Crystal record: Li2FeCoO4 (C2/m)

The starting structure is that of LiCoO2 (R-3m), with 1/2 of the Co replaced by Fe in one ordered arrangement.

Structure relaxed by PBEsol in our DFT code. Also run on that structure: r2SCAN (our DFT code) and LDA (Quantum ESPRESSO). Relaxed separately: the machine-learned potential PET-OMat-S.

Computing times, on virtual CPUs of a shared Intel Xeon (Granite Rapids) server
Method | k-points | One run
PBEsol (our DFT code) | 9×9×5 | 2 min on 2 CPUs
LDA (Quantum ESPRESSO) | 9×9×5 | not given
r2SCAN (our DFT code) | 9×9×5 | 3.6 min on 2 CPUs
HSE06 (our DFT code) | 5×5×3 | 3 min on 2 CPUs
PET-OMat-S | n/a | under 1 s on 1 CPU
One run is the wall time to compute the 8-atom cell from scratch, at fixed geometry with those k-points, plus any analysis of its bands, orbitals and charges, which differs between methods.

Bulk Li2FeCoO4 was computed with parallel spins. At its relaxed geometry under PBEsol, the lower of two antiparallel starts ends within 15 meV per magnetic atom, so the true order is left open.

Band gap (eV): PBEsol gives 0.00, r2SCAN gives 0.58, LDA gives 0.00
Formation energy (eV/atom): PBEsol gives −1.533
Spin moment per atom (μB): PBEsol gives 0.60, r2SCAN gives 0.62, LDA gives 0.12
Volume per atom (Å³): PBEsol gives 8.39, PET-OMat-S gives 8.79
Bulk modulus (GPa): PBEsol gives 130, PET-OMat-S gives 115
Harmonic-mean electron mass (m_e): r2SCAN gives 1.508

It has no band gap in PBEsol. In Quantum ESPRESSO, PBEsol converged to another spin state.

At 0 K, PBEsol finds no imaginary vibration at the zone centre. In PBEsol another structure, of space group R-3m, lies 58 meV/atom lower.

data_Li2FeCoO4
_symmetry_space_group_name_H-M 'C2/m'
_symmetry_Int_Tables_number 12
_cell_length_a 9.646
_cell_length_b 2.862
_cell_length_c 4.932
_cell_angle_alpha 90
_cell_angle_beta 99.67
_cell_angle_gamma 90
loop_
_atom_site_label
_atom_site_fract_x
_atom_site_fract_y
_atom_site_fract_z
Li1 0.2547 0 0.2549
O1 0.1171 0 0.8577
O2 0.6101 0 0.3863
Fe1 0 0.5 0
Co1 0 0 0.5

Li has 6 O at 2.01 to 2.17 Å; Fe has 6 O at 2.02 Å; Co has 6 O at 1.92 to 1.93 Å.